Relaxed structures: AmO2

In AmO2, one O atom in 16 was replaced by N or P. All runs used one cell of 24 atoms, in which the atoms and the lattice relaxed.

AmO2 (Fm-3m), spin-polarized, relaxed in PBEsol:
{"group": "Fm-3m", "cell": {"a": 5.328}, "sites": [["Am", "4a", 0, 0, 0], ["O", "8c", 0.25, 0.25, 0.25]]}

AmO2 (Fm-3m), spin-polarized, relaxed in r2SCAN:
{"group": "Fm-3m", "cell": {"a": 5.382}, "sites": [["Am", "4a", 0, 0, 0], ["O", "8c", 0.25, 0.25, 0.25]]}

N substituting for O in AmO2 (Fm-3m), 1 in 16, spin-polarized, relaxed in PBEsol:
{"group": "F-43m", "cell": {"a": 10.638}, "sites": [["Am", "16e", 0.1237, 0.1237, 0.1237], ["Am", "16e", 0.1253, 0.1253, 0.6253], ["N", "4a", 0, 0, 0], ["O", "4b", 0, 0, 0.5], ["O", "4c", 0.25, 0.25, 0.25], ["O", "4d", 0.25, 0.25, 0.75], ["O", "24f", 0, 0, 0.2504], ["O", "24g", 0.0011, 0.25, 0.75]]}

N substituting for O in AmO2 (Fm-3m), 1 in 16, spin-polarized, relaxed in r2SCAN:
{"group": "F-43m", "cell": {"a": 10.755}, "sites": [["Am", "16e", 0.1244, 0.1244, 0.1244], ["Am", "16e", 0.1253, 0.1253, 0.6253], ["N", "4a", 0, 0, 0], ["O", "4b", 0, 0, 0.5], ["O", "4c", 0.25, 0.25, 0.25], ["O", "4d", 0.25, 0.25, 0.75], ["O", "24f", 0, 0, 0.2499], ["O", "24g", 0.0012, 0.25, 0.75]]}

P substituting for O in AmO2 (Fm-3m), 1 in 16, spin-polarized, relaxed in PBEsol:
{"group": "F-43m", "cell": {"a": 10.795}, "sites": [["Am", "16e", 0.1248, 0.1248, 0.6248], ["Am", "16e", 0.1316, 0.1316, 0.1316], ["O", "4b", 0, 0, 0.5], ["O", "4c", 0.25, 0.25, 0.25], ["O", "4d", 0.25, 0.25, 0.75], ["O", "24f", 0, 0, 0.2518], ["O", "24g", 0.0016, 0.25, 0.25], ["P", "4a", 0, 0, 0]]}

P substituting for O in AmO2 (Fm-3m), 1 in 16, spin-polarized, relaxed in r2SCAN:
{"group": "F-43m", "cell": {"a": 10.924}, "sites": [["Am", "16e", 0.1249, 0.1249, 0.6249], ["Am", "16e", 0.132, 0.132, 0.132], ["O", "4b", 0, 0, 0.5], ["O", "4c", 0.25, 0.25, 0.25], ["O", "4d", 0.25, 0.25, 0.75], ["O", "24f", 0, 0, 0.252], ["O", "24g", 0.0019, 0.25, 0.25], ["P", "4a", 0, 0, 0]]}
